Relaxed structures: V3Fe2

Films of V3Fe2 with (110) faces were cut to different thicknesses. Each has the bulk's composition, and bare surfaces. The in-plane lattice was held at the bulk's, and all atoms relaxed.

The (110) surface of V3Fe2 (P4/mmm), 4.1 Å film, spin-polarized, relaxed in PBEsol:
20
Lattice="14.2072 0 0 0 4.053 0 0 0 15.0265" pbc="T T F"
V 0 2.026 6.499
V 2.776 2.026 6.499
V 5.578 2.026 6.546
V 8.629 2.026 6.546
V 11.431 2.026 6.499
V 7.104 0 6.571
Fe 1.383 0 6.712
Fe 4.175 0 6.721
Fe 10.032 0 6.721
Fe 12.824 0 6.712
Fe 1.383 2.026 8.314
Fe 4.175 2.026 8.305
Fe 10.032 2.026 8.305
Fe 12.824 2.026 8.314
V 0 0 8.527
V 2.776 0 8.528
V 5.578 0 8.48
V 8.629 0 8.48
V 11.431 0 8.528
V 7.104 2.026 8.456

The (110) surface of V3Fe2 (P4/mmm), 6.1 Å film, spin-polarized, relaxed in PBEsol:
30
Lattice="14.2072 0 0 0 4.053 0 0 0 17.053" pbc="T T F"
V 7.104 0 6.423
V 0 2.026 6.472
V 2.812 2.026 6.476
V 5.601 2.026 6.51
V 8.607 2.026 6.51
V 11.395 2.026 6.476
Fe 1.405 0 6.707
Fe 4.221 0 6.707
Fe 9.987 0 6.707
Fe 12.802 0 6.707
V 0 0 8.526
V 2.792 0 8.526
V 5.638 0 8.526
V 8.57 0 8.526
V 11.415 0 8.526
Fe 1.371 2.026 8.526
Fe 4.137 2.026 8.526
V 7.104 2.026 8.526
Fe 10.07 2.026 8.526
Fe 12.836 2.026 8.526
Fe 1.405 0 10.346
Fe 4.221 0 10.346
Fe 9.987 0 10.346
Fe 12.802 0 10.346
V 5.601 2.026 10.543
V 8.607 2.026 10.543
V 7.104 0 10.63
V 0 2.026 10.581
V 2.812 2.026 10.577
V 11.395 2.026 10.577

The (110) surface of V3Fe2 (P4/mmm), 8.1 Å film, spin-polarized, relaxed in PBEsol:
40
Lattice="14.2072 0 0 0 4.053 0 0 0 19.0795" pbc="T T F"
V 7.104 0 6.427
V 0 2.026 6.473
V 2.789 2.026 6.476
V 5.583 2.026 6.508
V 8.624 2.026 6.508
V 11.419 2.026 6.476
Fe 1.393 0 6.735
Fe 4.184 0 6.725
Fe 10.023 0 6.725
Fe 12.814 0 6.735
V 0 0 8.506
V 2.815 0 8.508
V 5.644 0 8.504
V 8.563 0 8.504
V 11.392 0 8.508
Fe 1.384 2.026 8.537
Fe 4.158 2.026 8.539
V 7.104 2.026 8.477
Fe 10.049 2.026 8.539
Fe 12.824 2.026 8.537
Fe 1.384 0 10.542
Fe 4.158 0 10.54
Fe 10.049 0 10.54
Fe 12.824 0 10.542
V 7.104 0 10.603
V 0 2.026 10.573
V 2.815 2.026 10.572
V 5.644 2.026 10.576
V 8.563 2.026 10.576
V 11.392 2.026 10.572
Fe 1.393 2.026 12.344
Fe 12.814 2.026 12.344
Fe 4.184 2.026 12.354
Fe 10.023 2.026 12.354
V 0 0 12.607
V 2.789 0 12.604
V 5.583 0 12.571
V 8.624 0 12.571
V 11.419 0 12.604
V 7.104 2.026 12.653
